Relaxed structures: WS2

A uniaxial stress strained a sheet of WS2 along a shortest lattice vector. Positive strain is tensile. The atoms and the rest of the lattice relaxed, so that the only stress is the imposed one.

A sheet of WS2, +1.5% uniaxial strain along a shortest lattice vector, relaxed in PBE (Quantum ESPRESSO):
6
Lattice="0 -5.7111 0 3.2481 0 0 0 0 16.45" pbc="T T F"
S 0 -0.615 6.487
S 1.624 -3.502 6.91
W 1.624 -5.69 8.149
W 0 -2.243 8.299
S 0 -4.432 9.538
S 1.624 -1.607 9.961

A sheet of WS2, +3% uniaxial strain along a shortest lattice vector, relaxed in PBE (Quantum ESPRESSO):
6
Lattice="0 -5.7001 0 3.2961 0 0 0 0 16.45" pbc="T T F"
S 0 -0.606 6.496
S 1.648 -3.485 6.926
W 1.648 -5.681 8.144
W 0 -2.237 8.304
S 0 -4.433 9.522
S 1.648 -1.612 9.952

A sheet of WS2, +6% uniaxial strain along a shortest lattice vector, relaxed in PBE (Quantum ESPRESSO):
6
Lattice="0 -5.6859 0 3.3921 0 0 0 0 16.45" pbc="T T F"
S 0 -0.577 6.519
S 1.696 -3.456 6.957
W 1.696 -5.672 8.142
W 0 -2.226 8.306
S 0 -4.442 9.491
S 1.696 -1.635 9.929

A sheet of WS2, +6% uniaxial strain along a shortest lattice vector, other dimensions held, relaxed in PBE (Quantum ESPRESSO):
6
Lattice="0 -5.7231 0 3.3921 0 0 0 0 16.45" pbc="T T F"
S 0 -0.581 6.523
S 1.696 -3.48 6.964
W 1.696 -5.71 8.145
W 0 -2.24 8.303
S 0 -4.47 9.484
S 1.696 -1.645 9.925
